Hexagonal Na2VGe3O9 from first principles

The starting structure is that of K2ZrSi3O9 (P63/m), with Zr replaced by V, K replaced by Na, and Si replaced by Ge.

VASP relaxed the atoms and the lattice in PBE+U, with PBE PAW potentials (O, Na_pv, V_pv, Ge_d), a 520 eV cutoff, Gaussian smearing of 0.05 eV, U = 3.25 eV on V d and 4×4×2 k-points along the computed cell's own vectors. r2SCAN was run once at that geometry, with no U, from the same starting spins. The spins are collinear and spin–orbit coupling is left out, so no moment has an orbital part. An atom's moment is the part within a sphere round it, so the atoms' moments needn't add up to the cell's. In a test, such moments on V to Ni lay typically 0.2 to 0.4 μB from measured ordered moments. In a test, a search of spin orders like the one below ended with antiparallel spins for three in four known antiferromagnets, and with parallel ones for seven in eight ferromagnets.

Computing times, on virtual CPUs of a shared server
Method | k-points | Work | Runs | Total CPU time
PBE+U (VASP) | 4×4×2 | 1 cell of 30 atoms, relaxed | 5 | 97 min
r2SCAN (VASP) | 4×4×2 | 1 cell of 30 atoms, fixed geometry | 1 | 45 min
A total includes any relaxation, mostly from another method's geometry, and further runs for band edges, spin states, other properties or references, whose cells and meshes can differ.

The PBE+U formation energy is against the pure elements, each relaxed by the same method but with no U on V. It includes the fitted corrections of Wang et al. (2021) that the Materials Project uses: −0.687 eV for each O and −1.700 eV for each V. In a test on known compounds, such values lay typically 0.05 eV per atom from measured enthalpies, and over 0.18 in one case of ten. It doesn't show whether the crystal is stable against other compounds.

Property | Method and value
Net spin moment of the 30-atom cell | PBE+U gives 0.00 μB, r2SCAN gives 0.01 μB
Formation energy | PBE+U gives −2.158 eV/atom
Volume | PBE+U gives 13.68 Å³ per atom

In PBE+U the state given has antiparallel spins that cancel, and a gap at the computed k-points. Its spins started with sizes of 3 μB on V. The crystal was first relaxed from a start with parallel spins, and one other pattern of signs was then tried at that geometry. That lay 5 meV per atom of V below the first state, so it was relaxed in its turn and is the one given. The first had parallel spins, with a net moment of 2.00 μB for this cell. So small a difference leaves the true order open. The relaxation kept the symmetry of the atoms and their starting spins. Any distortions of under 0.02 Å were then averaged out.

The crystal is hexagonal (P63/m). Its 30-atom cell in POSCAR format:
Na2VGe3O9
1.0
6.7414 0 0
-3.3707 5.8382 0
0 0 10.4308
O Na V Ge
18 4 2 6
Direct
0.2538 0.0242 0.896
0.2295 0.2538 0.396
0.0242 0.7705 0.396
0.9758 0.2295 0.896
0.7705 0.7462 0.896
0.7462 0.9758 0.396
0.7462 0.9758 0.104
0.7705 0.7462 0.604
0.9758 0.2295 0.604
0.0242 0.7705 0.104
0.2295 0.2538 0.104
0.2538 0.0242 0.604
0.0521 0.5941 0.75
0.458 0.0521 0.25
0.5941 0.542 0.25
0.4059 0.458 0.75
0.542 0.9479 0.75
0.9479 0.4059 0.25
0.6667 0.3333 0.5742
0.3333 0.6667 0.0742
0.6667 0.3333 0.9258
0.3333 0.6667 0.4258
0 0 0.5
0 0 0
0.7483 0.1065 0.25
0.6418 0.7483 0.75
0.1065 0.3582 0.75
0.8935 0.6418 0.25
0.3582 0.2517 0.25
0.2517 0.8935 0.75

Spin moments in μB, in the same order of atoms:
PBE+U: 0.01 −0.01 −0.01 0.01 0.01 −0.01 0.01 −0.01 −0.01 0.01 0.01 −0.01 0.00 0.00 0.00 0.00 0.00 0.00 0.00 0.00 0.00 0.00 1.01 −1.01 0.00 0.00 0.00 0.00 0.00 0.00
r2SCAN: −0.01 0.01 0.01 −0.01 −0.01 0.01 −0.01 0.01 0.01 −0.01 −0.01 0.01 0.00 0.00 0.00 0.00 0.00 0.00 0.00 0.00 0.00 0.00 −0.98 0.99 0.00 0.00 0.00 0.00 0.00 0.00